Relaxed structures: BaGd

Biaxial strain was applied to BaGd in the (001) plane. Positive strain is tensile. The atoms and the rest of the lattice relaxed, so that the only stress is the imposed one.

BaGd (Pm-3m), -2% biaxial strain in the (001) plane, spin-polarized, relaxed in LDA (VASP):
{"group": "P4/mmm", "cell": {"a": 4.174, "c": 4.499}, "sites": [["Ba", "1a", 0, 0, 0], ["Gd", "1d", 0.5, 0.5, 0.5]]}

BaGd (Pm-3m), -1% biaxial strain in the (001) plane, spin-polarized, relaxed in LDA (VASP):
{"group": "P4/mmm", "cell": {"a": 4.216, "c": 4.381}, "sites": [["Ba", "1a", 0, 0, 0], ["Gd", "1d", 0.5, 0.5, 0.5]]}

BaGd (Pm-3m), +1% biaxial strain in the (001) plane, spin-polarized, relaxed in LDA (VASP):
{"group": "P4/mmm", "cell": {"a": 4.301, "c": 4.178}, "sites": [["Ba", "1a", 0, 0, 0], ["Gd", "1d", 0.5, 0.5, 0.5]]}

BaGd (Pm-3m), +2% biaxial strain in the (001) plane, spin-polarized, relaxed in LDA (VASP):
{"group": "P4/mmm", "cell": {"a": 4.344, "c": 4.092}, "sites": [["Ba", "1a", 0, 0, 0], ["Gd", "1d", 0.5, 0.5, 0.5]]}

BaGd (Pm-3m), +2% biaxial strain in the (001) plane, other dimensions held, spin-polarized, relaxed in LDA (VASP):
{"group": "P4/mmm", "cell": {"a": 4.344, "c": 4.259}, "sites": [["Ba", "1a", 0, 0, 0], ["Gd", "1d", 0.5, 0.5, 0.5]]}
